Crystal record: FeAlO2Cl2 (Pmm2)

The starting structure is that of AlOCl (Pmmn), with half of the Al replaced by Fe in one ordered arrangement.

The geometry is from rev-vdW-DF2 (VASP, 520 eV cutoff) under symmetry constraints.

Computing times, on virtual CPUs of a shared server
Method | k-points | One run
rev-vdW-DF2 (VASP) | 11×10×5 | 2 min on 8 CPUs
One run is the wall time to compute the 6-atom cell from scratch, at fixed geometry with those k-points, plus any analysis of its bands, orbitals and charges, which differs between methods.

The density of states is a broadened average over interpolated bands, and can be 20% or more from the value at the Fermi level itself. rev-vdW-DF2 often misses the gap of magnetic compounds like this one. Bulk FeAlO2Cl2 was computed with parallel spins. At its relaxed geometry under rev-vdW-DF2, one antiparallel start ends about 255 meV per magnetic atom lower, so the moment, gap and stability given are not the ground state's.

Property | rev-vdW-DF2
Formation energy (eV/atom) | −1.807
Spin moment per atom (μB) | 0.68
Volume per atom (Å³) | 15.40
Density of states at E_F (states/eV per atom) | 0.57

It has no band gap in rev-vdW-DF2, and the states at the Fermi level are mainly Fe d. Local-orbital LDA in the program CP2K has no result, as it didn't converge within the allowed steps.

Orthorhombic, Pmm2 (No. 25), with a = 3.204 Å, b = 3.691 Å, c = 7.816 Å
O 1d (1/2, 1/2, 0.952), 1a (0, 0, 0.062)
Al 1b (0, 1/2, 0.109)
Cl 1a (0, 0, 0.668), 1d (1/2, 1/2, 0.322)
Fe 1c (1/2, 0, 0.887)